Sr2AgBi (Fm-3m)

The starting structure is a calculated one from the Alexandria database (agm002189294).

We optimised the atoms and lattice with plane-wave r2SCAN in our DFT code, keeping the symmetry. We then ran TM (VASP) on the result. For comparison we relaxed it with PBEsol (our DFT code) and the machine-learned potential MACE-MPA-0.

Computing times, on virtual CPUs of a shared AMD EPYC server
Method | k-points | One run
r2SCAN (our DFT code) | 7×7×7 | 19 s on 1 CPU
r2SCAN (VASP) | 7×7×7 | not given
PBEsol (our DFT code) | 7×7×7 | 11 s on 1 CPU
r2SCAN+D4 (our DFT code) | 7×7×7 | 19 s on 1 CPU
TM (VASP) | 7×7×7 | not given
HSE12s (our DFT code) | 3×3×3 | 21 s on 1 CPU
HSE06 (VASP) | 3×3×3 | not given
MACE-MPA-0 | n/a | under 1 s on 1 CPU
One run is the wall time to compute the 4-atom cell from scratch, at fixed geometry with those k-points, plus any analysis of its bands, orbitals and charges, which differs between methods. Semilocal runs correct the energies, forces and stresses of HSE12s (our DFT code) and HSE06 (VASP) for a coarse k-mesh, and a single run's time leaves them out.

Spin-orbit coupling is left out of the properties listed below, though the crystal holds Bi. TM is Tao and Mo's meta-GGA, which comes from an expansion of the density matrix. TM typically makes a semiconductor's gap 1.0 eV too narrow.

The crystal is cubic (Fm-3m). Its primitive cell in extended XYZ format, in Å:
4
Lattice="0 4.0151 4.0151 4.0151 0 4.0151 4.0151 4.0151 0" pbc="T T T"
Sr 2.008 2.008 2.008
Sr 6.023 6.023 6.023
Ag 0 0 0
Bi 4.015 4.015 4.015

Property | Method and value
Band gap (eV) | r2SCAN gives 0.12, PBEsol gives 0.00, TM gives 0.00
Formation energy (eV/atom) | r2SCAN gives −0.730, PBEsol gives −0.638, MACE-MPA-0 gives −0.631
Volume per atom (Å³) | r2SCAN gives 32.36, PBEsol gives 31.00, MACE-MPA-0 gives 33.27
Bulk modulus (GPa) | PBEsol gives 36, MACE-MPA-0 gives 24
Shear modulus (GPa) | PBEsol gives 23, MACE-MPA-0 gives 14
Debye temperature from elasticity (K) | PBEsol gives 194, MACE-MPA-0 gives 154
Highest TO phonon at Γ (cm⁻¹) | PBEsol gives 114, MACE-MPA-0 gives 100

At 0 K, PBEsol finds no imaginary vibration at the zone centre.